Relaxed structures: TmAs

Films of TmAs with (110) faces were cut to different thicknesses. Each has the bulk's composition, and bare surfaces. The in-plane lattice was held at the bulk's, and all atoms relaxed.

TmAs (Fm-3m), spin-polarized, relaxed in PBEsol (our DFT code):
{"group": "Fm-3m", "cell": {"a": 5.707}, "sites": [["As", "4b", 0, 0, 0.5], ["Tm", "4a", 0, 0, 0]]}

TmAs (Fm-3m), spin-polarized, relaxed in r2SCAN (VASP):
{"group": "Fm-3m", "cell": {"a": 5.781}, "sites": [["As", "4b", 0, 0, 0.5], ["Tm", "4a", 0, 0, 0]]}

The (110) surface of TmAs (Fm-3m), 6.1 Å film, spin-polarized, relaxed in PBEsol (our DFT code):
6
Lattice="4.0352 0 0 0 5.7066 0 0 0 17.0352" pbc="T T F"
As 2.018 0 6.479
Tm 2.018 2.853 6.618
Tm 0 0 8.518
As 0 2.853 8.518
Tm 2.018 2.853 10.417
As 2.018 0 10.556

The (110) surface of TmAs (Fm-3m), 6.1 Å film, spin-polarized, relaxed in r2SCAN (our DFT code):
6
Lattice="4.0863 0 0 0 5.7789 0 0 0 17.0352" pbc="T T F"
As 2.043 0 6.43
Tm 2.043 2.889 6.621
Tm 0 0 8.518
As 0 2.889 8.518
Tm 2.043 2.889 10.414
As 2.043 0 10.605
